Crystal record: BaCaPBr (R-3m)

BaCaPBr was built from BaCaSbBr (R-3m) by replacing Sb by P.

Method
We optimised the atoms and lattice with plane-wave r2SCAN in VASP, keeping the symmetry. We then ran the hybrid HSE06 (VASP) on the result. For comparison we relaxed it with PBEsol (VASP) and the machine-learned potential SevenNet-0.

Computing times, on virtual CPUs of a shared Intel Xeon server
Method | k-points | One run
r2SCAN (VASP) | 5×5×5 | 5.9 min on 1 CPU
PBEsol (VASP) | 5×5×5 | 3 min on 1 CPU
LAK (VASP) | 5×5×5 | 4.5 min on 6 CPUs
DD-r2SCANH (VASP) | 3×3×3 | 3.9 min on 8 CPUs
HSE06 (VASP) | 3×3×3 | 3.3 min on 8 CPUs
SevenNet-0 | n/a | under 1 s on 1 CPU
One run is the wall time to compute the 8-atom cell from scratch, at fixed geometry with those k-points, plus any analysis of its bands, orbitals and charges, which differs between methods. One run of DD-r2SCANH (VASP) leaves out the run for its permittivity. Semilocal runs correct the energies, forces and stresses of HSE06 (VASP) for a coarse k-mesh, and a single run's time leaves them out.

The formation energy's elemental references include the Br2 molecule and orthorhombic P. The HSE06 k-mesh is coarse, which can put its gap about 0.05 eV off.

Structure
The crystal is trigonal (R-3m). Its primitive cell in extended XYZ format, in Å:
8
Lattice="-4.8755 0 0 2.4377 -4.2223 0 2.4377 1.4074 13.2634" pbc="T T T"
Ca 0 0 12.183
Ca 0 -2.815 1.081
Br 0 0 7.904
Br 0 -2.815 5.359
P -2.438 -1.407 1.861
P 2.438 -1.407 11.402
Ba 0 0 3.873
Ba 0 -2.815 9.39

Stability
At 0 K, PBEsol finds no imaginary vibration at the zone centre.

Properties
Property | Method and value
Band gap (eV) | r2SCAN gives 2.43, HSE06 gives 2.89, PBEsol gives 2.01
Formation energy (eV/atom) | r2SCAN gives −1.807, PBEsol gives −1.583, SevenNet-0 gives −1.584
Volume per atom (Å³) | r2SCAN gives 34.13, PBEsol gives 32.50, SevenNet-0 gives 34.29
Mean static permittivity | PBEsol gives 11.6
Bulk modulus (GPa) | r2SCAN gives 24, PBEsol gives 27, SevenNet-0 gives 26
Harmonic-mean electron mass (m_e) | r2SCAN gives 0.719, HSE06 gives 0.658, PBEsol gives 0.669
Long-wavelength refractive index | PBEsol gives 2.29
Shear modulus (GPa) | r2SCAN gives 12, PBEsol gives 12, SevenNet-0 gives 11
Debye temperature from elasticity (K) | r2SCAN gives 188, PBEsol gives 190, SevenNet-0 gives 182

In r2SCAN the gap is nearly direct; the valence edge is mainly P p; the conduction edge is mainly Ca d and Ba d.